Relaxed structures: TiTaNb

In TiTaNb, every Ti atom was replaced by Sc, Mn, Zr or Hf. Each began in the structure of TiTaNb, and the atoms and the lattice relaxed within its symmetry.

TiTaNb (P3m1), relaxed in MS1 (VASP):
{"group": "P3m1", "cell": {"a": 4.615, "c": 2.846}, "sites": [["Nb", "1c", "2/3", "1/3", 0.3364], ["Ta", "1b", "1/3", "2/3", 0.6031], ["Ti", "1a", 0, 0, 0.9985]]}

ScTaNb (P3m1), relaxed in MS1 (VASP):
{"group": "P3m1", "cell": {"a": 4.788, "c": 2.925}, "sites": [["Nb", "1c", "2/3", "1/3", 0.394], ["Sc", "1a", 0, 0, 0.9846], ["Ta", "1b", "1/3", "2/3", 0.5595]]}

MnTaNb (P3m1), relaxed in MS1 (VASP):
{"group": "P3m1", "cell": {"a": 4.314, "c": 2.864}, "sites": [["Mn", "1a", 0, 0, 0.98], ["Nb", "1c", "2/3", "1/3", 0.2884], ["Ta", "1b", "1/3", "2/3", 0.6698]]}

ZrTaNb (P3m1), relaxed in MS1 (VASP):
{"group": "P3m1", "cell": {"a": 4.722, "c": 2.985}, "sites": [["Nb", "1c", "2/3", "1/3", 0.3421], ["Ta", "1b", "1/3", "2/3", 0.5954], ["Zr", "1a", 0, 0, 0.0006]]}

HfTaNb (P3m1), relaxed in MS1 (VASP):
{"group": "P3m1", "cell": {"a": 4.701, "c": 2.958}, "sites": [["Hf", "1a", 0, 0, 0.9979], ["Nb", "1c", "2/3", "1/3", 0.3469], ["Ta", "1b", "1/3", "2/3", 0.5933]]}

MnTaNb (P3m1), held on the lattice of TiTaNb, relaxed in PBEsol (VASP):
{"group": "P3m1", "cell": {"a": 4.591, "c": 2.826}, "sites": [["Mn", "1a", 0, 0, 0.9812], ["Nb", "1c", "2/3", "1/3", 0.2884], ["Ta", "1b", "1/3", "2/3", 0.6684]]}

MnTaNb (P3m1), held on the lattice of TiTaNb, relaxed in MS1 (VASP):
{"group": "P3m1", "cell": {"a": 4.615, "c": 2.846}, "sites": [["Mn", "1a", 0, 0, 0.9726], ["Nb", "1c", "2/3", "1/3", 0.2803], ["Ta", "1b", "1/3", "2/3", 0.6852]]}
